Tetragonal CaPdCdGa2 from first principles

This crystal was modelled from SrPdCdGa2 (P4/nmm; itself made from SrAu2Ga2 by substitution) by replacing Sr by Ca.

GPAW relaxed the cell in PBEsol, with GPAW's PBE PAW data sets, plane waves to 550 eV, Gaussian smearing of 0.1 eV. A copy was also relaxed with the machine-learned potential MACE-MPA-0.

Computing times, on virtual CPUs of a shared server
Method | k-points | One run
PBEsol (GPAW) | 7×7×3 | 2.1 min on 2 CPUs
rSCAN (VASP) | 7×7×3 | not given
MACE-MPA-0 | n/a | under 1 s on 1 CPU
One run is the wall time to compute the 10-atom cell from scratch, at fixed geometry with those k-points, plus any analysis of its bands, orbitals and charges, which differs between methods.

The density of states is a broadened average over interpolated bands, and can be 20% or more from the value at the Fermi level itself. In a related crystal, the density of states at E_F still moved on a denser k-mesh.

{"space_group": "P4/nmm (No. 129, origin choice 1)", "abc_angstrom": [4.276, 4.276, 11.008], "angles": [90, 90, 90], "sites": [["Ga", "2c", 0.5, 0, 0.1588], ["Ga", "2b", 0, 0, 0.5], ["Ca", "2c", 0, 0.5, 0.2643], ["Pd", "2c", 0.5, 0, 0.3804], ["Cd", "2a", 0, 0, 0]]}

Method | Formation energy (eV/atom) | Volume per atom (Å³) | Bulk modulus (GPa) | Density of states at E_F (states/eV per atom)
PBEsol | −0.548 | 20.13 | n/a | 0.43
MACE-MPA-0 | −0.526 | 21.36 | 52 | n/a

It has no band gap in PBEsol.

At 0 K, MACE-MPA-0 finds no imaginary vibration in a supercell of 40 atoms.